Relaxed structures: Cd3Hg3S2Te4

In Cd3Hg3S2Te4, one Te atom in 8 (site 2 of 4) was replaced by Cl or Se. All runs used one cell of 24 atoms, in which the atoms and the lattice relaxed.

Cd3Hg3S2Te4 (Pm), relaxed in vdW-DF3-opt2 (Quantum ESPRESSO):
{"group": "Pm", "cell": {"a": 7.79, "b": 4.499, "c": 11.039, "beta": 90.06}, "sites": [["Cd", "1a", 0.4972, 0, 0.9999], ["Cd", "1b", 0.3313, 0.5, 0.3574], ["Cd", "1b", 0.6657, 0.5, 0.6443], ["Hg", "1a", 0.1703, 0, 0.6454], ["Hg", "1a", 0.8307, 0, 0.351], ["Hg", "1b", 0.0036, 0.5, 0.9968], ["S", "1a", 0.1683, 0, 0.412], ["S", "1b", 0.662, 0.5, 0.415], ["Te", "1a", 0.5038, 0, 0.7446], ["Te", "1a", 0.8327, 0, 0.0938], ["Te", "1b", 0.3352, 0.5, 0.0985], ["Te", "1b", 0.9992, 0.5, 0.7412]]}

Cd3Hg3S2Te4 (Pm), relaxed in r2SCAN+D3(BJ)-ATM+SOC (our DFT code):
{"group": "Pm", "cell": {"a": 7.713, "b": 4.462, "c": 10.947, "beta": 90.04}, "sites": [["Cd", "1a", 0.3307, 0, 0.6417], ["Cd", "1a", 0.667, 0, 0.3571], ["Cd", "1b", 0.4965, 0.5, 0.0009], ["Hg", "1a", 0.003, 0, 0.0025], ["Hg", "1b", 0.1692, 0.5, 0.3529], ["Hg", "1b", 0.8323, 0.5, 0.65], ["S", "1a", 0.6639, 0, 0.5869], ["S", "1b", 0.1667, 0.5, 0.5861], ["Te", "1a", 0.0003, 0, 0.2575], ["Te", "1a", 0.3338, 0, 0.9013], ["Te", "1b", 0.5033, 0.5, 0.2566], ["Te", "1b", 0.8332, 0.5, 0.9064]]}

Cd3Hg3S2Te4 (Pm), relaxed in HSE06 (our DFT code):
{"group": "Pm", "cell": {"a": 7.781, "b": 4.495, "c": 10.974, "beta": 90.0}, "sites": [["Cd", "1a", 0.3318, 0, 0.6437], ["Cd", "1a", 0.666, 0, 0.3546], ["Cd", "1b", 0.4968, 0.5, 0.0008], ["Hg", "1a", 0.0044, 0, 0.0014], ["Hg", "1b", 0.1673, 0.5, 0.351], ["Hg", "1b", 0.8328, 0.5, 0.6533], ["S", "1a", 0.6649, 0, 0.5855], ["S", "1b", 0.1674, 0.5, 0.5853], ["Te", "1a", 0.3349, 0, 0.9026], ["Te", "1a", 0.9989, 0, 0.2571], ["Te", "1b", 0.5018, 0.5, 0.257], ["Te", "1b", 0.8331, 0.5, 0.9078]]}

Cd3Hg3S2Te4 (Pm), relaxed in HISS+SOC (our DFT code):
{"group": "Pm", "cell": {"a": 7.706, "b": 4.459, "c": 10.898, "beta": 90.08}, "sites": [["Cd", "1a", 0.3314, 0, 0.6433], ["Cd", "1a", 0.6671, 0, 0.3558], ["Cd", "1b", 0.4964, 0.5, 0.0013], ["Hg", "1a", 0.0032, 0, 0.001], ["Hg", "1b", 0.1668, 0.5, 0.3504], ["Hg", "1b", 0.8344, 0.5, 0.6529], ["S", "1a", 0.6667, 0, 0.5868], ["S", "1b", 0.1657, 0.5, 0.5843], ["Te", "1a", 0.3336, 0, 0.9025], ["Te", "1a", 0.9999, 0, 0.2564], ["Te", "1b", 0.5016, 0.5, 0.2579], ["Te", "1b", 0.8332, 0.5, 0.9075]]}

Cd3Hg3S2Te4 (Pm), relaxed in LDA (CP2K):
{"group": "Pm", "cell": {"a": 7.65, "b": 4.421, "c": 10.838, "beta": 90.0}, "sites": [["Cd", "1a", 0.332, 0, 0.6438], ["Cd", "1a", 0.6668, 0, 0.3552], ["Cd", "1b", 0.4981, 0.5, 0.0006], ["Hg", "1a", 0.0013, 0, 0.0026], ["Hg", "1b", 0.1692, 0.5, 0.355], ["Hg", "1b", 0.8316, 0.5, 0.6471], ["S", "1a", 0.6647, 0, 0.586], ["S", "1b", 0.1665, 0.5, 0.5876], ["Te", "1a", 0.0002, 0, 0.2581], ["Te", "1a", 0.334, 0, 0.9026], ["Te", "1b", 0.5028, 0.5, 0.2563], ["Te", "1b", 0.8327, 0.5, 0.9051]]}

Cl substituting for Te (site 2 of 4) in Cd3Hg3S2Te4 (Pm), 1 in 8, relaxed in r2SCAN (our DFT code):
24
Lattice="7.7304 -4.5154 0.0343 -7.7304 -4.5154 -0.0343 -0.0495 -4.5154 -11.1807" pbc="T T T"
Cd -3.885 -11.289 -11.192
Cd -3.885 -6.772 -11.192
Hg 0.146 -9.031 -10.506
Te 1.255 -11.476 -10.088
Te -2.614 -9.031 -10.117
Te 1.255 -6.586 -10.088
Te 5.013 -9.031 -10.015
Cd -2.592 -9.031 -7.242
Hg -6.272 -6.792 -7.213
Hg 1.458 -6.755 -7.179
Cd -2.535 -4.515 -7.153
S -1.3 -6.771 -6.638
S 6.431 -6.775 -6.604
S 2.649 -9.031 -6.528
S 2.641 -4.515 -6.437
Hg -1.528 -7.031 -4.17
Hg 6.202 -6.515 -4.136
Cd 2.635 -9.031 -4.025
Cd 2.414 -4.515 -3.917
Cl -0.055 -4.515 -3.297
Te 0.013 -9.031 -2.952
Te -3.958 -6.784 -2.84
Te 3.772 -6.762 -2.806
Hg 7.51 -4.515 -0.127

Cl substituting for Te (site 2 of 4) in Cd3Hg3S2Te4 (Pm), 1 in 8, relaxed in PBEsol (our DFT code):
24
Lattice="7.6572 -4.456 0.0204 -7.6572 -4.456 -0.0204 -0.0293 -4.456 -11.0998" pbc="T T T"
Hg 0.097 -8.912 -10.401
Te 1.289 -11.308 -10.012
Te -2.62 -8.912 -10.02
Te 1.289 -6.516 -10.012
Te 4.996 -8.912 -9.946
Cd -2.572 -8.912 -7.165
Hg -6.268 -6.701 -7.153
Hg 1.389 -6.667 -7.132
Cd -2.526 -4.456 -7.096
S -1.275 -6.681 -6.581
S 6.382 -6.687 -6.561
S 2.606 -8.912 -6.498
S 2.597 -4.456 -6.419
Hg -1.442 -6.922 -4.113
Hg 6.216 -6.446 -4.092
Cd 2.619 -8.912 -4.014
Cd 2.42 -4.456 -3.918
Cl -0.046 -4.456 -3.31
Te 0.052 -8.912 -2.886
Te -3.892 -6.696 -2.836
Te 3.766 -6.672 -2.816
Hg 7.472 -4.456 -0.089
Cd -3.793 -6.703 -0.043
Cd 3.865 -6.665 -0.022

Cl substituting for Te (site 2 of 4) in Cd3Hg3S2Te4 (Pm), 1 in 8, relaxed in vdW-DF3-opt2 (Quantum ESPRESSO):
24
Lattice="7.7437 -4.5075 0.0564 -7.7437 -4.5075 -0.0564 -0.0816 -4.5075 -11.1573" pbc="T T T"
Cd -3.938 -11.173 -11.144
Cd -3.938 -6.857 -11.144
Hg 0.315 -9.015 -10.608
Te 1.186 -11.547 -10.082
Te -2.508 -9.015 -10.103
Te 1.186 -6.483 -10.082
Te 4.85 -9.015 -9.963
Cd -2.609 -9.015 -7.236
Hg -6.309 -6.779 -7.239
Hg 1.435 -6.743 -7.182
Cd -2.535 -4.507 -7.146
S -1.298 -6.752 -6.636
S 6.446 -6.771 -6.579
S 2.641 -9.015 -6.531
S 2.63 -4.507 -6.4
Hg -1.537 -6.984 -4.149
Hg 6.207 -6.538 -4.093
Cd 2.671 -9.015 -4.025
Cd 2.39 -4.507 -3.873
Cl -0.07 -4.507 -3.148
Te 0.027 -9.015 -2.977
Te -3.985 -6.771 -2.819
Te 3.759 -6.752 -2.763
Hg 7.33 -4.507 -0.167

Cl substituting for Te (site 2 of 4) in Cd3Hg3S2Te4 (Pm), 1 in 8, relaxed in r2SCAN+D3(BJ)-ATM+SOC (our DFT code):
24
Lattice="7.6731 -4.488 0.0351 -7.6731 -4.488 -0.0351 -0.0507 -4.488 -11.0853" pbc="T T T"
Cd -3.85 -11.205 -11.098
Cd -3.85 -6.747 -11.098
Hg 0.176 -8.976 -10.462
Te 1.238 -11.414 -10.009
Te -2.564 -8.976 -10.031
Te 1.238 -6.537 -10.009
Te 4.959 -8.976 -9.921
Cd -2.558 -8.976 -7.169
Hg -6.226 -6.753 -7.161
Hg 1.447 -6.711 -7.125
Cd -2.499 -4.488 -7.081
S -1.265 -6.728 -6.574
S 2.627 -8.976 -6.505
S 6.408 -6.736 -6.539
S 2.616 -4.488 -6.387
Hg -1.525 -6.991 -4.125
Hg 6.148 -6.473 -4.09
Cd 2.612 -8.976 -4.014
Cd 2.357 -4.488 -3.877
Cl -0.085 -4.488 -3.192
Te 0.011 -8.976 -2.924
Te -3.942 -6.743 -2.821
Te 3.731 -6.72 -2.786
Hg 7.432 -4.488 -0.124

Se substituting for Te (site 2 of 4) in Cd3Hg3S2Te4 (Pm), 1 in 8, relaxed in r2SCAN (our DFT code):
24
Lattice="7.7198 -4.4683 -0.0014 -7.7198 -4.4683 0.0014 0.002 -4.4683 -10.9597" pbc="T T T"
Cd -3.825 -11.15 -10.954
Cd -3.825 -6.724 -10.954
Hg 0.004 -4.468 -10.938
Te 1.283 -11.124 -9.964
Te 1.283 -6.749 -9.964
Te -2.523 -8.937 -9.885
Te 5.139 -8.937 -9.878
Hg -6.431 -6.698 -7.139
Hg 1.289 -6.707 -7.14
Cd -2.551 -8.937 -7.014
Cd -2.55 -4.468 -7.036
S 2.604 -8.937 -6.423
S -1.288 -6.694 -6.394
S 6.432 -6.711 -6.395
S 2.584 -4.468 -6.406
Cd 2.599 -8.937 -3.905
Cd 2.451 -4.468 -3.867
Hg -1.279 -6.683 -3.818
Hg 6.441 -6.722 -3.819
Se -0.027 -4.468 -2.898
Te 0.028 -8.937 -2.797
Te -3.892 -6.721 -2.803
Te 3.828 -6.684 -2.805
Hg -0.026 -4.468 -0.243

Se substituting for Te (site 2 of 4) in Cd3Hg3S2Te4 (Pm), 1 in 8, relaxed in PBEsol (our DFT code):
24
Lattice="7.6475 -4.4241 -0.0005 -7.6475 -4.4241 0.0005 0.0007 -4.4241 -10.8581" pbc="T T T"
Cd -3.794 -11.038 -10.855
Cd -3.794 -6.658 -10.855
Hg 0.002 -4.424 -10.846
Te 1.271 -11.017 -9.868
Te 1.271 -6.679 -9.868
Te -2.498 -8.848 -9.794
Te 5.089 -8.848 -9.789
Hg -6.371 -6.632 -7.064
Hg 1.277 -6.64 -7.064
Cd -2.533 -8.848 -6.953
Cd -2.531 -4.424 -6.975
S 2.572 -8.848 -6.366
S -1.275 -6.627 -6.338
S 6.373 -6.645 -6.339
S 2.553 -4.424 -6.348
Cd 2.575 -8.848 -3.867
Hg 6.383 -6.663 -3.789
Hg -1.264 -6.609 -3.788
Cd 2.43 -4.424 -3.829
Se -0.026 -4.424 -2.864
Te 0.027 -8.848 -2.774
Te -3.854 -6.654 -2.777
Te 3.793 -6.618 -2.777
Hg -0.016 -4.424 -0.229

Se substituting for Te (site 2 of 4) in Cd3Hg3S2Te4 (Pm), 1 in 8, relaxed in vdW-DF3-opt2 (Quantum ESPRESSO):
24
Lattice="7.7362 -4.477 -0.0001 -7.7362 -4.477 0.0001 0.0002 -4.477 -10.9888" pbc="T T T"
Cd -3.839 -11.165 -10.972
Cd -3.839 -6.743 -10.972
Hg 0.01 -4.477 -10.953
Te 1.282 -11.131 -9.985
Te 1.282 -6.777 -9.985
Te -2.519 -8.954 -9.91
Te 5.143 -8.954 -9.901
Hg -6.444 -6.71 -7.143
Hg 1.293 -6.721 -7.143
Cd -2.559 -4.477 -7.058
Cd -2.558 -8.954 -7.037
S 2.613 -8.954 -6.433
S -1.297 -6.708 -6.422
S 6.44 -6.723 -6.422
S 2.593 -4.477 -6.424
Cd 2.614 -8.954 -3.911
Cd 2.461 -4.477 -3.878
Hg -1.29 -6.708 -3.839
Hg 6.446 -6.723 -3.839
Se -0.033 -4.477 -2.937
Te 0.039 -8.954 -2.796
Te -3.907 -6.737 -2.798
Te 3.829 -6.694 -2.798
Hg -0.025 -4.477 -0.287

Se substituting for Te (site 2 of 4) in Cd3Hg3S2Te4 (Pm), 1 in 8, relaxed in r2SCAN+D3(BJ)-ATM+SOC (our DFT code):
24
Lattice="7.6687 -4.4363 -0.0024 -7.6687 -4.4363 0.0024 0.0034 -4.4363 -10.8941" pbc="T T T"
Hg 0.006 -4.436 -10.872
Te 1.274 -11.044 -9.903
Te 1.274 -6.701 -9.903
Te -2.496 -8.873 -9.819
Te 5.112 -8.873 -9.815
Hg -6.39 -6.65 -7.093
Hg 1.278 -6.659 -7.095
Cd -2.531 -8.873 -6.963
Cd -2.528 -4.436 -6.984
S 2.58 -8.873 -6.4
S 6.401 -6.663 -6.352
S 2.559 -4.436 -6.382
S -1.268 -6.646 -6.349
Cd 2.58 -8.873 -3.892
Cd 2.421 -4.436 -3.854
Hg 6.4 -6.672 -3.794
Hg -1.269 -6.637 -3.792
Se -0.037 -4.436 -2.874
Te 0.028 -8.873 -2.773
Te -3.865 -6.675 -2.792
Te 3.804 -6.633 -2.795
Hg -0.022 -4.436 -0.239
Cd -3.8 -6.632 0.001
Cd -3.8 -2.241 0.001

Se substituting for Te (site 2 of 4) in Cd3Hg3S2Te4 (Pm), 1 in 8, relaxed in HSE06 (our DFT code):
24
Lattice="7.7357 -4.4691 0 -7.7357 -4.4691 0 0 -4.4691 -10.9231" pbc="T T T"
Cd -3.834 -11.156 -10.921
Cd -3.834 -6.721 -10.921
Hg -0.009 -4.469 -10.898
Te 1.287 -11.136 -9.944
Te -2.539 -8.938 -9.859
Te 5.149 -8.938 -9.854
Te 1.287 -6.74 -9.944
Hg -6.452 -6.697 -7.147
Hg 1.284 -6.71 -7.147
Cd -2.56 -8.938 -7.004
Cd -2.561 -4.469 -7.029
S 2.594 -8.938 -6.402
S -1.282 -6.693 -6.363
S 6.454 -6.714 -6.363
S 2.572 -4.469 -6.382
Cd 2.599 -8.938 -3.878
Hg -1.27 -6.677 -3.788
Hg 6.465 -6.73 -3.788
Cd 2.456 -4.469 -3.836
Se -0.023 -4.469 -2.858
Te 0.026 -8.938 -2.787
Te -3.888 -6.72 -2.806
Te 3.847 -6.688 -2.806
Hg -0.031 -4.469 -0.197

Se substituting for Te (site 2 of 4) in Cd3Hg3S2Te4 (Pm), 1 in 8, relaxed in HISS+SOC (our DFT code):
24
Lattice="7.6733 -4.4287 -0.0008 -7.6733 -4.4287 0.0008 0.0012 -4.4287 -10.8421" pbc="T T T"
Hg -0.006 -4.429 -10.825
Te 1.276 -11.039 -9.868
Te 1.276 -6.676 -9.868
Te -2.511 -8.857 -9.784
Te 5.117 -8.857 -9.783
Hg -6.409 -6.637 -7.091
Hg 1.264 -6.649 -7.092
Cd -2.537 -4.429 -6.972
Cd -2.538 -8.857 -6.946
S 2.561 -8.857 -6.37
S 6.413 -6.654 -6.305
S -1.261 -6.632 -6.304
S 2.54 -4.429 -6.347
Cd 2.571 -8.857 -3.861
Hg 6.419 -6.677 -3.753
Hg -1.254 -6.609 -3.753
Cd 2.43 -4.429 -3.818
Te 0.02 -8.857 -2.766
Te -3.851 -6.658 -2.794
Te 3.822 -6.628 -2.795
Se -0.025 -4.429 -2.824
Hg -0.023 -4.429 -0.182
Cd -3.803 -6.627 -0.004
Cd -3.803 -2.231 -0.004

Se substituting for Te (site 2 of 4) in Cd3Hg3S2Te4 (Pm), 1 in 8, relaxed in LDA (CP2K):
24
Lattice="7.6008 -4.3977 -0.0025 -7.6008 -4.3977 0.0025 0.0036 -4.3977 -10.7839" pbc="T T T"
Cd -3.778 -10.971 -10.776
Hg -7.587 -8.795 -10.771
Cd -3.778 -6.619 -10.776
Te 1.261 -10.948 -9.788
Te 1.261 -6.643 -9.788
Te -2.475 -8.795 -9.733
Te 5.062 -8.795 -9.731
Hg -6.326 -6.591 -6.991
Hg 1.275 -6.602 -6.994
Cd -2.515 -8.795 -6.914
Cd -2.517 -4.398 -6.937
S 2.551 -8.795 -6.322
S -1.259 -6.587 -6.3
S 6.341 -6.606 -6.302
S 2.532 -4.398 -6.31
Cd 2.551 -8.795 -3.828
Hg -1.251 -6.558 -3.774
Hg 6.35 -6.635 -3.776
Cd 2.42 -4.398 -3.797
Se -0.024 -4.398 -2.85
Te 0.015 -8.795 -2.759
Te -3.825 -6.614 -2.758
Te 3.776 -6.579 -2.76
Hg -0.008 -4.398 -0.238
